Monoclinic Cd3Hg2Se2Te3 from first principles

The starting structure is that of CdTe (F-43m), with 2/5 of the Cd replaced by Hg and 2/5 of the Te replaced by Se in one ordered arrangement.

Structure relaxed by r2SCAN in the program VASP. Relaxed separately: PBEsol (VASP) and the machine-learned potential MACE-MPA-0.

Computing times, on virtual CPUs of a shared Intel Xeon server
Method | k-points | One run
r2SCAN (VASP) | 7×7×2 | 5.2 min on 2 CPUs
PBEsol (VASP) | 7×7×2 | 4.1 min on 1 CPU
revTPSS (VASP) | 7×7×2 | 33 min on 2 CPUs
MACE-MPA-0 | n/a | under 1 s on 1 CPU
One run is the wall time to compute the 10-atom cell from scratch, at fixed geometry with those k-points, plus any analysis of its bands, orbitals and charges, which differs between methods.

To within 0.02 Å, the relaxed crystal has the higher symmetry R3m. In a test of crystals so near a higher symmetry, about one in twenty had stopped over 1 meV per atom short of its minimum.

The crystal is monoclinic (Cm). Its primitive cell in POSCAR format:
Cd3Hg2Se2Te3
1.0
-2.267 -3.9258 -0.0019
-4.5333 0.0003 -0.0019
2.2753 1.3134 -18.4506
Se Cd Te Hg
2 3 3 2
Direct
0.0477 0.0477 0.143
0.6528 0.6528 0.9582
0.9997 0.9997 0.9987
0.2016 0.2016 0.6053
0.6049 0.6049 0.8144
0.4466 0.4466 0.34
0.8498 0.8498 0.5497
0.2529 0.2529 0.7586
0.3953 0.3953 0.1858
0.7987 0.7987 0.3963

Property | r2SCAN | PBEsol | MACE-MPA-0
Formation energy (eV/atom) | −0.454 | −0.324 | −0.398
Volume per atom (Å³) | 32.84 | 31.97 | 34.41
Bulk modulus (GPa) | n/a | n/a | 35
Highest TO phonon at Γ (cm⁻¹) | n/a | 185 | 173

It has no band gap in r2SCAN. The force field Stillinger-Weber disagrees on the highest TO phonon at Γ, giving 239 cm⁻¹.

At 0 K, PBEsol finds no imaginary vibration at the zone centre.